Relaxed structures: CuS2C2O6F6

Sheets with different numbers of (001) layers were taken from layered CuS2C2O6F6, stacked as in the bulk. Each sheet stands free in vacuum, and its atoms and in-plane lattice relaxed.

CuS2C2O6F6 (P-1), spin-polarized, relaxed in r2SCAN+D3(BJ):
{"group": "P-1", "cell": {"a": 4.748, "b": 4.911, "c": 10.59, "alpha": 87.82, "beta": 77.58, "gamma": 62.07}, "sites": [["C", "2i", 0.4461, 0.7938, 0.3338], ["Cu", "1a", 0, 0, 0], ["F", "2i", 0.1648, 0.7898, 0.3799], ["F", "2i", 0.3193, 0.4302, 0.618], ["F", "2i", 0.4164, 0.0651, 0.3678], ["O", "2i", 0.1419, 0.2533, 0.8822], ["O", "2i", 0.2768, 0.9896, 0.1159], ["O", "2i", 0.4148, 0.5725, 0.8698], ["S", "2i", 0.4478, 0.2719, 0.8448]]}

CuS2C2O6F6 (P-1), spin-polarized, relaxed in rVV10:
{"group": "P-1", "cell": {"a": 4.774, "b": 4.942, "c": 10.704, "alpha": 87.49, "beta": 77.54, "gamma": 62.06}, "sites": [["C", "2i", 0.4446, 0.7951, 0.3367], ["Cu", "1a", 0, 0, 0], ["F", "2i", 0.1611, 0.7905, 0.3838], ["F", "2i", 0.3171, 0.4311, 0.6152], ["F", "2i", 0.4153, 0.0687, 0.3698], ["O", "2i", 0.1383, 0.2582, 0.8808], ["O", "2i", 0.2737, 0.9977, 0.1176], ["O", "2i", 0.4242, 0.5708, 0.867], ["S", "2i", 0.4509, 0.2708, 0.8429]]}

CuS2C2O6F6 (P-1), spin-polarized, relaxed in r2SCAN+D4:
{"group": "P-1", "cell": {"a": 4.748, "b": 4.909, "c": 10.589, "alpha": 87.86, "beta": 77.56, "gamma": 62.03}, "sites": [["C", "2i", 0.446, 0.7935, 0.3338], ["Cu", "1a", 0, 0, 0], ["F", "2i", 0.1647, 0.7895, 0.3799], ["F", "2i", 0.3192, 0.4308, 0.6182], ["F", "2i", 0.4161, 0.065, 0.3679], ["O", "2i", 0.1418, 0.2534, 0.8822], ["O", "2i", 0.2768, 0.9896, 0.1159], ["O", "2i", 0.4142, 0.573, 0.87], ["S", "2i", 0.4476, 0.2721, 0.8449]]}

A sheet of CuS2C2O6F6 (P-1), 1 layer, spin-polarized, relaxed in r2SCAN+D3(BJ):
17
Lattice="4.7504 0.0022 0 -2.3016 4.3374 0 0 0 21.022" pbc="T T F"
F -0.631 2.186 6.555
F 1.287 3.199 6.592
F 1.753 0.01 6.724
C 0.045 3.21 7.066
S 0.098 3.047 8.908
O 0.69 1.76 9.162
O -1.313 3.153 9.294
O 0.892 4.21 9.319
Cu 0 0 10.511
O 1.556 0.13 11.703
O 3.761 1.187 11.728
O 1.759 2.579 11.86
S 2.351 1.293 12.114
C 2.404 1.13 13.956
F 0.695 4.33 14.298
F 1.162 1.14 14.43
F 3.079 2.154 14.467

A sheet of CuS2C2O6F6 (P-1), 1 layer, spin-polarized, relaxed in rVV10:
17
Lattice="4.7813 0.0016 0 -2.3171 4.3726 0 0 0 21.022" pbc="T T F"
F -0.646 2.21 6.484
F 1.294 3.254 6.51
F 1.74 0.032 6.659
C 0.036 3.254 6.999
S 0.102 3.082 8.873
O 0.723 1.787 9.122
O -1.332 3.164 9.267
O 0.888 4.279 9.289
Cu 0 0 10.511
O 1.577 0.095 11.733
O 3.796 1.211 11.755
O 1.741 2.587 11.9
S 2.362 1.293 12.149
C 2.428 1.12 14.023
F 0.724 4.343 14.363
F 1.171 1.12 14.512
F 3.11 2.164 14.538

A sheet of CuS2C2O6F6 (P-1), 1 layer, spin-polarized, relaxed in r2SCAN+D4:
17
Lattice="4.7498 0.0014 0 -2.302 4.3326 0 0 0 21.022" pbc="T T F"
F -0.633 2.17 6.561
F 1.285 3.182 6.594
F -0.549 4.332 6.722
C 0.044 3.195 7.068
S 0.097 3.038 8.911
O 0.689 1.752 9.167
O -1.313 3.145 9.296
O 0.891 4.202 9.319
Cu 0 0 10.511
O 1.556 0.132 11.703
O 3.761 1.189 11.726
O 1.759 2.582 11.855
S 2.351 1.296 12.111
C 2.404 1.139 13.954
F 2.997 0.002 14.3
F 1.163 1.152 14.428
F 3.081 2.164 14.461

A sheet of CuS2C2O6F6 (P-1), 2 layers, spin-polarized, relaxed in r2SCAN+D3(BJ):
34
Lattice="4.7473 0.0009 0 -2.3013 4.3321 0 0 0 31.4454" pbc="T T F"
F -0.62 2.184 6.574
F 1.294 3.204 6.613
F 1.756 0.013 6.744
C 0.052 3.21 7.086
S 0.103 3.045 8.929
O 0.696 1.759 9.182
O -1.307 3.149 9.314
O 0.896 4.208 9.342
Cu 0.006 0 10.535
O 1.561 0.125 11.729
O 3.766 1.183 11.755
O 1.762 2.575 11.883
S 2.355 1.289 12.139
C 2.407 1.133 13.983
F 0.677 4.318 14.331
F 1.166 1.17 14.456
F 3.104 2.146 14.484
F 1.65 2.875 16.961
F -1.16 3.851 16.989
F 4.077 0.703 17.115
C 2.347 3.889 17.463
S 2.399 3.732 19.306
O 2.991 2.447 19.562
O 0.746 0.563 19.716
O 0.988 3.838 19.69
Cu 2.301 0.688 20.911
O 3.857 0.813 22.103
O 1.314 1.871 22.131
O -0.69 3.262 22.263
S -0.097 1.976 22.516
C -0.046 1.811 24.359
F 0.551 0.675 24.701
F 3.46 1.817 24.832
F 0.626 2.837 24.872

A sheet of CuS2C2O6F6 (P-1), 2 layers, spin-polarized, relaxed in rVV10:
34
Lattice="4.7754 -0.0002 0 -2.3159 4.3646 0 0 0 31.4454" pbc="T T F"
F -0.646 2.205 6.447
F 1.291 3.253 6.47
F 1.734 0.035 6.622
C 0.034 3.251 6.961
S 0.104 3.078 8.835
O 0.727 1.785 9.084
O -1.33 3.157 9.232
O 0.887 4.277 9.252
Cu 0.003 0.001 10.477
O 1.577 0.091 11.705
O 3.796 1.208 11.723
O 1.74 2.583 11.867
S 2.362 1.29 12.119
C 2.431 1.125 13.993
F 0.698 4.325 14.338
F 1.176 1.164 14.484
F 3.145 2.154 14.496
F 1.636 2.904 16.949
F -1.17 3.894 16.961
F 4.082 0.733 17.107
C 2.349 3.932 17.452
S 2.418 3.768 19.326
O 3.041 2.474 19.578
O 0.744 0.602 19.74
O 0.985 3.849 19.722
Cu 2.318 0.692 20.968
O 3.894 0.781 22.193
O 1.335 1.9 22.214
O -0.721 3.273 22.362
S -0.098 1.979 22.61
C -0.029 1.807 24.485
F 0.587 0.658 24.824
F 3.489 1.805 24.975
F 0.651 2.852 24.998

A sheet of CuS2C2O6F6 (P-1), 2 layers, spin-polarized, relaxed in r2SCAN+D4:
34
Lattice="4.7478 -0.0002 0 -2.3026 4.3295 0 0 0 31.4454" pbc="T T F"
F -0.625 2.166 6.594
F 1.291 3.182 6.628
F -0.545 4.327 6.756
C 0.05 3.192 7.101
S 0.102 3.034 8.945
O 0.695 1.749 9.201
O -1.308 3.14 9.33
O 0.896 4.198 9.353
Cu -2.295 4.328 10.546
O 1.562 0.128 11.741
O 3.767 1.184 11.762
O 1.765 2.578 11.89
S 2.357 1.292 12.147
C 2.411 1.14 13.991
F 0.675 4.321 14.34
F 1.172 1.185 14.466
F 3.115 2.151 14.488
F 1.638 2.865 16.957
F -1.167 3.832 16.979
F 4.078 0.696 17.106
C 2.342 3.877 17.455
S 2.396 3.725 19.298
O 2.987 2.439 19.556
O 0.746 0.559 19.704
O 0.986 3.832 19.683
Cu 2.3 0.689 20.899
O 3.857 0.819 22.092
O 1.313 1.876 22.116
O -0.69 3.268 22.245
S -0.097 1.983 22.501
C -0.045 1.825 24.344
F 0.55 0.689 24.689
F 3.462 1.835 24.817
F 0.63 2.851 24.851
